Relaxed structures: CaTiF6

In CaTiF6, every Ti atom was replaced by Ge, Zr or Hf. Each began in the structure of CaTiF6, and the atoms and the lattice relaxed within its symmetry.

CaTiF6 (Fm-3m), relaxed in LDA (GPAW):
{"group": "Fm-3m", "cell": {"a": 8.111}, "sites": [["Ca", "4a", 0, 0, 0], ["F", "24e", 0, 0, 0.2714], ["Ti", "4b", 0, 0, 0.5]]}

CaTiF6 (Fm-3m), relaxed in TM (VASP):
{"group": "Fm-3m", "cell": {"a": 8.27}, "sites": [["Ca", "4a", 0, 0, 0], ["F", "24e", 0, 0, 0.2722], ["Ti", "4b", 0, 0, 0.5]]}

CaGeF6 (Fm-3m), relaxed in HSE06 (our DFT code):
{"group": "Fm-3m", "cell": {"a": 8.108}, "sites": [["Ca", "4a", 0, 0, 0], ["F", "24e", 0, 0, 0.2784], ["Ge", "4b", 0, 0, 0.5]]}

CaGeF6 (Fm-3m), relaxed in PBEsol (our DFT code):
{"group": "Fm-3m", "cell": {"a": 8.088}, "sites": [["Ca", "4a", 0, 0, 0], ["F", "24e", 0, 0, 0.2765], ["Ge", "4b", 0, 0, 0.5]]}

CaGeF6 (Fm-3m), relaxed in LDA (GPAW):
{"group": "Fm-3m", "cell": {"a": 7.981}, "sites": [["Ca", "4a", 0, 0, 0], ["F", "24e", 0, 0, 0.2749], ["Ge", "4b", 0, 0, 0.5]]}

CaGeF6 (Fm-3m), relaxed in TM (VASP):
{"group": "Fm-3m", "cell": {"a": 8.121}, "sites": [["Ca", "4a", 0, 0, 0], ["F", "24e", 0, 0, 0.2765], ["Ge", "4b", 0, 0, 0.5]]}

CaZrF6 (Fm-3m), relaxed in HSE06 (our DFT code):
{"group": "Fm-3m", "cell": {"a": 8.547}, "sites": [["Ca", "4a", 0, 0, 0], ["F", "24e", 0, 0, 0.2649], ["Zr", "4b", 0, 0, 0.5]]}

CaZrF6 (Fm-3m), relaxed in PBEsol (our DFT code):
{"group": "Fm-3m", "cell": {"a": 8.511}, "sites": [["Ca", "4a", 0, 0, 0], ["F", "24e", 0, 0, 0.2639], ["Zr", "4b", 0, 0, 0.5]]}

CaZrF6 (Fm-3m), relaxed in LDA (GPAW):
{"group": "Fm-3m", "cell": {"a": 8.374}, "sites": [["Ca", "4a", 0, 0, 0], ["F", "24e", 0, 0, 0.2633], ["Zr", "4b", 0, 0, 0.5]]}

CaZrF6 (Fm-3m), relaxed in TM (VASP):
{"group": "Fm-3m", "cell": {"a": 8.551}, "sites": [["Ca", "4a", 0, 0, 0], ["F", "24e", 0, 0, 0.2636], ["Zr", "4b", 0, 0, 0.5]]}

CaHfF6 (Fm-3m), relaxed in HSE06 (our DFT code):
{"group": "Fm-3m", "cell": {"a": 8.534}, "sites": [["Ca", "4a", 0, 0, 0], ["F", "24e", 0, 0, 0.2652], ["Hf", "4b", 0, 0, 0.5]]}

CaHfF6 (Fm-3m), relaxed in PBEsol (our DFT code):
{"group": "Fm-3m", "cell": {"a": 8.491}, "sites": [["Ca", "4a", 0, 0, 0], ["F", "24e", 0, 0, 0.2644], ["Hf", "4b", 0, 0, 0.5]]}

CaHfF6 (Fm-3m), relaxed in LDA (GPAW):
{"group": "Fm-3m", "cell": {"a": 8.372}, "sites": [["Ca", "4a", 0, 0, 0], ["F", "24e", 0, 0, 0.2633], ["Hf", "4b", 0, 0, 0.5]]}

CaHfF6 (Fm-3m), relaxed in TM (VASP):
{"group": "Fm-3m", "cell": {"a": 8.502}, "sites": [["Ca", "4a", 0, 0, 0], ["F", "24e", 0, 0, 0.2651], ["Hf", "4b", 0, 0, 0.5]]}

CaZrF6 (Fm-3m), held on the lattice of CaTiF6, relaxed in HSE06 (our DFT code):
{"group": "Fm-3m", "cell": {"a": 8.255}, "sites": [["Ca", "4a", 0, 0, 0], ["F", "24e", 0, 0, 0.2608], ["Zr", "4b", 0, 0, 0.5]]}

CaZrF6 (Fm-3m), held on the lattice of CaTiF6, relaxed in PBEsol (our DFT code):
{"group": "Fm-3m", "cell": {"a": 8.226}, "sites": [["Ca", "4a", 0, 0, 0], ["F", "24e", 0, 0, 0.26], ["Zr", "4b", 0, 0, 0.5]]}

CaZrF6 (Fm-3m), held on the lattice of CaTiF6, relaxed in r2SCAN (our DFT code):
{"group": "Fm-3m", "cell": {"a": 8.241}, "sites": [["Ca", "4a", 0, 0, 0], ["F", "24e", 0, 0, 0.26], ["Zr", "4b", 0, 0, 0.5]]}

CaZrF6 (Fm-3m), held on the lattice of CaTiF6, relaxed in LDA (GPAW):
{"group": "Fm-3m", "cell": {"a": 8.111}, "sites": [["Ca", "4a", 0, 0, 0], ["F", "24e", 0, 0, 0.26], ["Zr", "4b", 0, 0, 0.5]]}

CaZrF6 (Fm-3m), held on the lattice of CaTiF6, relaxed in TM (VASP):
{"group": "Fm-3m", "cell": {"a": 8.27}, "sites": [["Ca", "4a", 0, 0, 0], ["F", "24e", 0, 0, 0.2599], ["Zr", "4b", 0, 0, 0.5]]}
